Hf3Si3N8 (Imm2)

Hf3Si3N8 was built from Ge3Si3N8 (Imm2; itself made from Ge3N4 by substitution) by replacing Ge by Hf.

The geometry is from PBE (our DFT code, 420 eV cutoff) under symmetry constraints. Single-point runs followed with the hybrid HSE06 (our DFT code). Values from the machine-learned potential PET-OMat-S+D3(BJ) follow a separate relaxation.

Computing times, on virtual CPUs of a shared Intel Xeon (Granite Rapids) server
Method | k-points | One run
PBE (our DFT code) | 7×7×7 | 3.6 min on 1 CPU
GLLB-SC (GPAW) | 7×7×7 | not given
HSE06 (our DFT code) | 4×4×4 | 5 min on 2 CPUs
PET-OMat-S+D3(BJ) | n/a | under 1 s on 1 CPU
One run is the wall time to compute the 14-atom cell from scratch, at fixed geometry with those k-points, plus any analysis of its bands, orbitals and charges, which differs between methods.

The cell's proportions changed by 33% as it relaxed. A machine-learned potential finds that this structure, once disturbed, distorts and gains at least 29 meV per atom.

The crystal is orthorhombic (Imm2). Its primitive cell in extended XYZ format, in Å:
14
Lattice="-3.154 3.4897 -3.7337 3.154 -3.4897 -3.7337 -3.154 -3.4897 3.7337" pbc="T T T"
N 0 -5.428 -0.762
N -1.343 -3.49 0.657
N -1.811 0 -3.077
N 0 -2.034 -4.919
N 1.507 -3.49 -2.396
N 0 -1.551 -0.762
N -3.154 -1.456 -1.185
N -1.507 -3.49 -2.396
Si -3.154 -1.218 -2.915
Si -3.154 1.218 -2.915
Si 0 -3.49 -1.606
Hf -4.743 0 -0.682
Hf -1.565 0 -0.682
Hf 0 0 -4.364

At 0 K, PET-OMat-S+D3(BJ) finds no imaginary vibration at the zone centre.

Property | Method and value
Band gap (eV) | PBE gives 1.28, HSE06 gives 2.40
Formation energy (eV/atom) | PBE gives −0.998, PET-OMat-S+D3(BJ) gives −1.232
Volume per atom (Å³) | PBE gives 11.74, PET-OMat-S+D3(BJ) gives 11.29
Bulk modulus (GPa) | PET-OMat-S+D3(BJ) gives 160

In PBE the gap is indirect; the valence edge is mainly N p; the conduction edge is mainly Hf d. GLLB-SC in the program GPAW disagrees on the band gap, giving 3.04 eV.